Computed properties of MgBe2Zn2Se5 (R3m)

MgBe2Zn2Se5 was derived from MgBe2Zn2S5 (R3m; itself made from ZnS by substitution) by replacing S by Se.

Our DFT code relaxed the cell in r2SCAN, with our DFT code's soft PAW datasets, plane waves to 500 eV, Gaussian smearing of 0.02 eV. That geometry also served for G0W0@r2SCAN (VASP).

Computing times, on virtual CPUs of a shared AMD EPYC server
Method | k-points | One run
r2SCAN (our DFT code) | 7×7×7 | 2.4 min on 1 CPU
TASK (VASP) | 7×7×7 | not given
LAK (VASP) | 7×7×7 | not given
HSE06 (our DFT code) | 4×4×4 | 83 s on 2 CPUs
DD-r2SCANH (our DFT code) | 4×4×4 | 95 s on 2 CPUs
G0W0@r2SCAN (VASP) | 4×4×4 | not given
One run is the wall time to compute the 10-atom cell from scratch, at fixed geometry with those k-points, plus any analysis of its bands, orbitals and charges, which differs between methods. One run of DD-r2SCANH (our DFT code) leaves out the run for its permittivity.

The G0W0@r2SCAN gap is rough, as its basis and k-mesh aren't fully converged. For the thermal conductivity, force constants were fitted to randomly displaced supercells, with k-meshes of their own, for the phonons' Boltzmann equation with three-phonon, four-phonon and isotope scattering. The crystal is perfect, ordered and at its 0 K volume, and conduction and scattering by electrons are left out. With r2SCAN or PBEsol, half of about 90 measured crystals came within a fifth and nine in ten within a factor of 2, not counting the softest and most anharmonic, for which no value is given. A random alloy can conduct several times less than an ordered one, and tens of times less if its masses differ widely. A learned potential lacks long-range dipole forces, and is typically 10 to 25% from DFT.

The crystal is trigonal, R3m (No. 160, hexagonal axes), with a = 3.894 Å, c = 48.357 Å. Its sites are Be 3a (0, 0, 0.9976), 3a (0, 0, 0.6041); Mg 3a (0, 0, 0.2029); Se 3a (0, 0, 0.9516), 3a (0, 0, 0.5582), 3a (0, 0, 0.1500), 3a (0, 0, 0.7474), 3a (0, 0, 0.3450); Zn 3a (0, 0, 0.7976), 3a (0, 0, 0.3955).

Band gap (eV): r2SCAN gives 2.59, G0W0@r2SCAN gives 3.47
Formation energy (eV/atom): r2SCAN gives −0.946
Volume per atom (Å³): r2SCAN gives 21.17
Mean lattice thermal conductivity at 300 K (W/(m K)): r2SCAN gives 12.4

In r2SCAN the gap is direct; the valence edge is mainly Se p; the conduction edge is mainly Zn s and Se s.

At 0 K, r2SCAN finds no imaginary vibration at the zone centre.